Relaxed structures: ScPb2SbO6

Biaxial strain was applied to ScPb2SbO6 in the (001) plane. Positive strain is tensile. Indices refer to the conventional cell of the ordered crystal (Fm-3m). The atoms and the rest of the lattice relaxed, so that the only stress is the imposed one.

ScPb2SbO6 (Fm-3m), +1.5% biaxial strain in the (001) plane, relaxed in PBEsol (Quantum ESPRESSO):
{"group": "I4/mmm", "cell": {"a": 5.807, "c": 8.014}, "sites": [["O", "4e", 0, 0, 0.2543], ["O", "8h", 0.244, 0.244, 0.5], ["Pb", "4d", 0, 0.5, 0.25], ["Sb", "2b", 0, 0, 0.5], ["Sc", "2a", 0, 0, 0]]}

ScPb2SbO6 (Fm-3m), +3% biaxial strain in the (001) plane, relaxed in PBEsol (Quantum ESPRESSO):
{"group": "I4/mmm", "cell": {"a": 5.893, "c": 7.946}, "sites": [["O", "4e", 0, 0, 0.2536], ["O", "8h", 0.243, 0.243, 0.5], ["Pb", "4d", 0, 0.5, 0.25], ["Sb", "2b", 0, 0, 0.5], ["Sc", "2a", 0, 0, 0]]}

ScPb2SbO6 (Fm-3m), +4.5% biaxial strain in the (001) plane, relaxed in PBEsol (Quantum ESPRESSO):
{"group": "I4/mmm", "cell": {"a": 5.979, "c": 7.885}, "sites": [["O", "4e", 0, 0, 0.2528], ["O", "8h", 0.2418, 0.2418, 0.5], ["Pb", "4d", 0, 0.5, 0.25], ["Sb", "2b", 0, 0, 0.5], ["Sc", "2a", 0, 0, 0]]}

ScPb2SbO6 (Fm-3m), +4.5% biaxial strain in the (001) plane, other dimensions held, relaxed in PBEsol (Quantum ESPRESSO):
{"group": "I4/mmm", "cell": {"a": 5.979, "c": 8.091}, "sites": [["O", "4e", 0, 0, 0.254], ["O", "8h", 0.242, 0.242, 0.5], ["Pb", "4d", 0, 0.5, 0.25], ["Sb", "2b", 0, 0, 0.5], ["Sc", "2a", 0, 0, 0]]}
